Zr2NiP2 (P63/mmc)

The starting structure is Materials Project mp-1079999.

VASP relaxed the atoms and the lattice in PBE, with PBE PAW potentials (P, Ni_pv, Zr_sv), a 520 eV cutoff, Gaussian smearing of 0.1 eV and 8×8×2 k-points along the computed cell's own vectors. The spins are collinear and spin–orbit coupling is left out, so no moment has an orbital part. An atom's moment is the part within a sphere round it, so the atoms' moments needn't add up to the cell's.

Computing times, on virtual CPUs of a shared server
Method | k-points | Work | Runs | Total CPU time
PBE (VASP) | 8×8×2 | 1 cell of 10 atoms, relaxed | 8 | 3.7 h
A total includes any relaxation, mostly from another method's geometry, and further runs for band edges, spin states, other properties or references, whose cells and meshes can differ.

The PBE formation energy is against the pure elements, each relaxed by the same method, and has no fitted corrections. In a test on known compounds, such values lay typically 0.05 eV per atom from measured enthalpies, and over 0.18 in one case of ten. It doesn't show whether the crystal is stable against other compounds.

The crystal is hexagonal (P63/mmc). Its 10-atom cell in JSON:
{"lattice_angstrom": [[3.7748, 0.0, 0.0], [-1.8874, 3.269, 0.0], [0.0, 0.0, 13.0606]], "species": ["P", "P", "P", "P", "Ni", "Ni", "Zr", "Zr", "Zr", "Zr"], "fractional": [[0.0, 0.0, 0.0], [0.0, 0.0, 0.5], [0.6667, 0.3333, 0.25], [0.3333, 0.6667, 0.75], [0.0, 0.0, 0.75], [0.0, 0.0, 0.25], [0.6667, 0.3333, 0.8905], [0.3333, 0.6667, 0.1095], [0.3333, 0.6667, 0.3905], [0.6667, 0.3333, 0.6095]]}

Spin moments in μB, in the same order of atoms:
PBE: 0.00 0.00 0.00 0.00 0.00 0.00 0.00 0.00 0.00 0.00

Property | Method and value
Net spin moment of the 10-atom cell | PBE gives 0.00 μB
Formation energy | PBE gives −1.319 eV/atom
Volume | PBE gives 16.12 Å³ per atom

In PBE the state given has no atom with a moment of 0.1 μB or more, and no gap or one of under 0.1 eV. Its spins started with sizes of 1.5 μB on Ni. The crystal was first relaxed from a start with parallel spins, and two other patterns of signs were then tried at that geometry. Both ended with much the same moments as the first. An order that wasn't tried may lie lower. The relaxation kept the symmetry of the atoms and their starting spins. Any distortions of under 0.02 Å were then averaged out.

The measured lattice constant a is 3.7717 Å at 300 K (Wan et al., 2022), while PBE gives 3.775 Å. The measured lattice constant c is 12.886 Å at 300 K (Wan et al., 2022), while PBE gives 13.061 Å.